Relaxed structures: WMoIrCo5

In WMoIrCo5, a fraction x of the Co atoms was replaced by Cu. Every composition used one cell of 8 atoms with 5 of these sites, and the atoms and the lattice relaxed.

WMoIrCo4Cu (Pm), relaxed in PBEsol (VASP):
{"group": "Pm", "cell": {"a": 5.131, "b": 4.142, "c": 5.161, "beta": 119.55}, "sites": [["Co", "1a", 0.8357, 0, 0.6702], ["Co", "1a", 0.8383, 0, 0.1613], ["Co", "1b", 0.1524, 0.5, 0.3332], ["Co", "1b", 0.673, 0.5, 0.8404], ["Cu", "1b", 0.1579, 0.5, 0.8307], ["Ir", "1a", 0.3227, 0, 0.1581], ["Mo", "1a", 0.3459, 0, 0.6675], ["W", "1b", 0.674, 0.5, 0.3387]]}

WMoIrCo2Cu3 (Pm), relaxed in PBEsol (VASP):
{"group": "Pm", "cell": {"a": 5.131, "b": 4.245, "c": 5.183, "beta": 118.07}, "sites": [["Co", "1a", 0.3244, 0, 0.1437], ["Co", "1b", 0.1677, 0.5, 0.3511], ["Cu", "1a", 0.8282, 0, 0.1523], ["Cu", "1b", 0.1781, 0.5, 0.8435], ["Cu", "1b", 0.6899, 0.5, 0.8716], ["Ir", "1a", 0.8394, 0, 0.6623], ["Mo", "1a", 0.3306, 0, 0.6296], ["W", "1b", 0.6416, 0.5, 0.3458]]}

WMoIrCoCu4 (Amm2), relaxed in PBEsol (VASP):
{"group": "Amm2", "cell": {"a": 4.241, "b": 5.213, "c": 9.211}, "sites": [["Co", "2b", 0.5, 0, 0.1746], ["Cu", "4d", 0, 0.2485, 0.0702], ["Cu", "4e", 0.5, 0.2431, 0.4316], ["Ir", "2a", 0, 0, 0.8278], ["Mo", "2a", 0, 0, 0.312], ["W", "2b", 0.5, 0, 0.682]]}
